Relaxed structures: Hf3Cr2N5

Films of Hf3Cr2N5 were cut with (001) or (110) faces. Each has the bulk's composition, and bare surfaces. Indices refer to the conventional cell of the ordered crystal (I4/mmm). On the cubic axes of the simpler crystal in which Cr and Hf aren't told apart, (001) is of the type {100} and (110) is of the type {100}. The in-plane lattice was held at the bulk's, and all atoms relaxed.

Hf3Cr2N5 (I4/mmm), spin-polarized, relaxed in PBEsol:
{"group": "I4/mmm", "cell": {"a": 3.113, "c": 21.776}, "sites": [["Cr", "4e", 0, 0, 0.0996], ["Hf", "2b", 0, 0, 0.5], ["Hf", "4e", 0, 0, 0.3059], ["N", "2a", 0, 0, 0], ["N", "4e", 0, 0, 0.198], ["N", "4e", 0, 0, 0.4015]]}

Hf3Cr2N5 (I4/mmm), spin-polarized, relaxed in r2SCAN+rVV10:
{"group": "I4/mmm", "cell": {"a": 3.143, "c": 21.87}, "sites": [["Cr", "4e", 0, 0, 0.0994], ["Hf", "2b", 0, 0, 0.5], ["Hf", "4e", 0, 0, 0.3057], ["N", "2a", 0, 0, 0], ["N", "4e", 0, 0, 0.1983], ["N", "4e", 0, 0, 0.4012]]}

The (001) surface of Hf3Cr2N5 (I4/mmm), 10.9 Å film, spin-polarized, relaxed in r2SCAN:
10
Lattice="3.1515 0 0 0 3.1515 0 0 0 21.624" pbc="T T F"
N 1.576 1.576 6.451
Hf 0 0 6.612
N 0 0 8.637
Cr 1.576 1.576 8.647
Hf 0 0 10.812
N 1.576 1.576 10.812
N 0 0 12.987
Cr 1.576 1.576 12.977
Hf 0 0 15.012
N 1.576 1.576 15.173

The (001) surface of Hf3Cr2N5 (I4/mmm), 10.9 Å film, spin-polarized, relaxed in PBEsol:
10
Lattice="3.1126 0 0 0 3.1126 0 0 0 21.624" pbc="T T F"
N 1.556 1.556 6.474
Hf 0 0 6.641
N 0 0 8.657
Cr 1.556 1.556 8.663
Hf 0 0 10.812
N 1.556 1.556 10.812
N 0 0 12.967
Cr 1.556 1.556 12.961
Hf 0 0 14.983
N 1.556 1.556 15.15

The (001) surface of Hf3Cr2N5 (I4/mmm), 10.9 Å film, spin-polarized, relaxed in r2SCAN+rVV10:
10
Lattice="3.143 0 0 0 3.143 0 0 0 21.624" pbc="T T F"
N 1.572 1.572 6.458
Hf 0 0 6.616
N 0 0 8.641
Cr 1.572 1.572 8.651
Hf 0 0 10.812
N 1.572 1.572 10.812
N 0 0 12.983
Cr 1.572 1.572 12.973
Hf 0 0 15.008
N 1.572 1.572 15.166

The (110) surface of Hf3Cr2N5 (I4/mmm), 8.8 Å film, spin-polarized, relaxed in r2SCAN:
40
Lattice="4.4569 0 0 -2.2284 10.9623 0 0 0 19.6026" pbc="T T F"
Cr 2.228 2.176 6.392
N 2.228 4.368 6.441
N 0 6.594 6.441
Cr 0 8.786 6.392
N 2.228 0 6.47
N 0 2.176 6.509
N 2.228 8.787 6.509
Hf 0 0 6.553
Hf 0 4.286 6.552
Hf 2.228 6.677 6.552
N 0 0 8.633
N 0 4.33 8.632
N 2.228 6.632 8.632
Hf 2.228 0 8.713
Cr 0 2.174 8.682
Hf 2.228 4.226 8.733
Hf 0 6.736 8.733
Cr 2.228 8.788 8.682
N 2.228 2.158 8.794
N 0 8.805 8.794
N 0 2.158 10.808
N 2.228 8.805 10.808
Hf 0 0 10.889
Cr 2.228 2.174 10.921
Hf 0 4.226 10.869
Hf 2.228 6.736 10.869
Cr 0 8.788 10.921
N 2.228 0 10.969
N 2.228 4.33 10.971
N 0 6.632 10.971
Hf 2.228 0 13.049
N 0 0 13.133
N 2.228 2.176 13.093
Hf 2.228 4.286 13.05
Hf 0 6.677 13.05
N 0 8.787 13.093
Cr 0 2.176 13.21
N 0 4.368 13.162
N 2.228 6.594 13.162
Cr 2.228 8.786 13.21

The (110) surface of Hf3Cr2N5 (I4/mmm), 8.8 Å film, spin-polarized, relaxed in PBEsol:
40
Lattice="4.4018 0 0 -2.2009 10.8878 0 0 0 19.6026" pbc="T T F"
N 2.201 4.319 6.445
N 0 6.568 6.445
N 2.201 0 6.487
Cr 2.201 2.171 6.498
Cr 0 8.717 6.498
Hf 0 0 6.579
N 0 2.159 6.55
Hf 0 4.256 6.569
Hf 2.201 6.632 6.569
N 2.201 8.729 6.55
N 0 4.298 8.645
N 2.201 6.59 8.645
N 0 0 8.65
Hf 2.201 0 8.728
Cr 0 2.171 8.695
Hf 2.201 4.206 8.739
Hf 0 6.681 8.739
Cr 2.201 8.717 8.695
N 2.201 2.142 8.789
N 0 8.746 8.789
N 0 2.142 10.813
N 2.201 8.746 10.813
Hf 0 0 10.875
Cr 2.201 2.171 10.908
Hf 0 4.206 10.863
Hf 2.201 6.681 10.863
Cr 0 8.717 10.908
N 2.201 0 10.952
N 2.201 4.298 10.958
N 0 6.59 10.958
Hf 2.201 0 13.024
Hf 2.201 4.256 13.034
Hf 0 6.632 13.034
N 0 0 13.116
Cr 0 2.171 13.105
N 2.201 2.159 13.052
N 0 8.729 13.052
Cr 2.201 8.717 13.105
N 0 4.319 13.157
N 2.201 6.568 13.157

The (110) surface of Hf3Cr2N5 (I4/mmm), 8.8 Å film, spin-polarized, relaxed in r2SCAN+rVV10:
40
Lattice="4.4449 0 0 -2.2225 10.9353 0 0 0 19.6026" pbc="T T F"
Cr 2.222 2.172 6.403
N 2.222 4.356 6.444
N 0 6.579 6.444
Cr 0 8.763 6.403
N 2.222 0 6.475
N 0 2.171 6.52
N 2.222 8.765 6.52
Hf 0 0 6.558
Hf 0 4.277 6.555
Hf 2.222 6.658 6.555
N 0 0 8.636
N 0 4.321 8.633
N 2.222 6.614 8.633
Hf 2.222 0 8.717
Cr 0 2.17 8.685
Hf 2.222 4.221 8.736
Hf 0 6.714 8.736
Cr 2.222 8.765 8.685
N 2.222 2.153 8.794
N 0 8.782 8.794
N 0 2.153 10.809
N 2.222 8.782 10.809
Hf 0 0 10.886
Cr 2.222 2.17 10.918
Hf 0 4.221 10.866
Hf 2.222 6.714 10.866
Cr 0 8.765 10.918
N 2.222 0 10.966
N 2.222 4.321 10.97
N 0 6.614 10.97
Hf 2.222 0 13.045
Hf 2.222 4.277 13.048
Hf 0 6.658 13.048
N 0 0 13.128
N 2.222 2.171 13.083
N 0 8.765 13.083
Cr 0 2.172 13.199
N 0 4.356 13.159
N 2.222 6.579 13.159
Cr 2.222 8.763 13.199
